Pt4SiGe3 (Pm)

Pt4SiGe3 was derived from NiSi (Pnma) by replacing Ni by Pt, then replacing 75% of the Si by Ge in an ordered pattern.

How was it computed?
The DFT code relaxed the cell in PBEsol, with the DFT code's soft PAW datasets, plane waves to 420 eV, Gaussian smearing of 0.1 eV. A copy was also relaxed with the machine-learned potential PET-OMat-S.

Computing times, on virtual CPUs of a shared Intel Xeon (Granite Rapids) server
Method | k-points | One run
PBEsol | 7×11×7 | 6.2 min on 1 CPU
r2SCAN+SOC | 7×11×7 | 6.9 min on 4 CPUs
PET-OMat-S | n/a | under 1 s on 1 CPU
One run is the wall time to compute the 8-atom cell from scratch, at fixed geometry with those k-points, plus any analysis of its bands, orbitals and charges, which differs between methods.

The density of states is a broadened average over interpolated bands, and can be 20% or more from the value at the Fermi level itself.

Where are the atoms?
The crystal is monoclinic (Pm). Its primitive cell in extended XYZ format, in Å:
8
Lattice="5.7103 0 0.0098 0 3.6799 0 0.0103 0 6.0375" pbc="T T T"
Ge 4.659 2.76 3.559
Ge 1.045 0.92 2.482
Ge 3.907 0.92 0.533
Si 1.814 2.76 5.519
Pt 2.824 0.92 4.238
Pt 2.841 2.76 1.853
Pt 0.051 0.92 4.897
Pt 0.031 2.76 1.099

What is known of its stability?
At 0 K, PET-OMat-S finds no imaginary vibration in a supercell of 64 atoms. Its PBEsol energy of mixing from PtSi and PtGe in the Pnma structure is +3 meV/atom.

What does the calculation predict?
Property | Method and value
Formation energy (eV/atom) | PBEsol gives −0.561, PET-OMat-S gives −0.511
Volume per atom (Å³) | PBEsol gives 15.86, PET-OMat-S gives 16.45
Bulk modulus (GPa) | PET-OMat-S gives 149
Density of states within 0.4 eV of E_F (states/eV per atom) | PBEsol gives 0.26

It has no band gap in PBEsol.